Trigonal BaSrZn6In from first principles

BaSrZn6In was derived from Sr2Zn6In (P-3m1) by replacing 50% of the Sr by Ba in an ordered pattern, then rearranging the Ba and Sr atoms into a pattern of space group P-3m1.

How was it computed?
The geometry is from r2SCAN (our DFT code, 500 eV cutoff) under symmetry constraints. Single-point runs followed with the hybrid HSE06 (our DFT code). Values from PBEsol (our DFT code) follow a separate relaxation.

Computing times, on virtual CPUs of a shared AMD EPYC server
Method | k-points | One run
r2SCAN (our DFT code) | 6×6×3 | 2.1 min on 1 CPU
r2SCAN (VASP) | 6×6×3 | not given
PBEsol (our DFT code) | 6×6×3 | 64 s on 1 CPU
r2SCAN+SOC (our DFT code) | 6×6×3 | 70 s on 4 CPUs
HSE06 (our DFT code) | 6×6×3 | 60 s on 12 CPUs
One run is the wall time to compute the 18-atom cell from scratch, at fixed geometry with those k-points, plus any analysis of its bands, orbitals and charges, which differs between methods.

A machine-learned potential finds that this structure, once disturbed, distorts and gains at least 20 meV per atom. HSE06 tends to make a metal's bands too wide and its moments too large, so a GGA is often nearer to measurement. The density of states is a broadened average over interpolated bands, and can be 20% or more from the value at the Fermi level itself. The k-mesh alone can make changes of about 3% in the density of states, so its trend here is hardly resolved.

Where are the atoms?
{"space_group": "P-3m1 (No. 164)", "abc_angstrom": [6.034, 6.034, 12.585], "angles": [90, 90, 120], "sites": [["Zn", "6i", 0.1814, 0.3629, 0.0707], ["Zn", "6i", 0.3634, 0.1817, 0.4304], ["Ba", "2d", 0.6667, 0.3333, 0.1782], ["Sr", "2d", 0.3333, 0.6667, 0.3274], ["In", "2c", 0, 0, 0.2517]]}

What does the calculation predict?
Formation energy (eV/atom): r2SCAN gives −0.216, PBEsol gives −0.192
Volume per atom (Å³): r2SCAN gives 22.04, PBEsol gives 21.23
Bulk modulus (GPa): PBEsol gives 49
Density of states within 0.4 eV of E_F (states/eV per atom): r2SCAN gives 0.45, HSE06 gives 0.41, PBEsol gives 0.48

It has no band gap in r2SCAN. It has none in HSE06 either.

What is known of its stability?
At 0 K, PBEsol finds no imaginary vibration at the zone centre, though the machine-learned potential PET-OMat-S finds it unstable, with imaginary vibration in a supercell of 72 atoms (down to 48i cm⁻¹). In r2SCAN another ordering, of space group P-3m1, lies 6 meV/atom lower.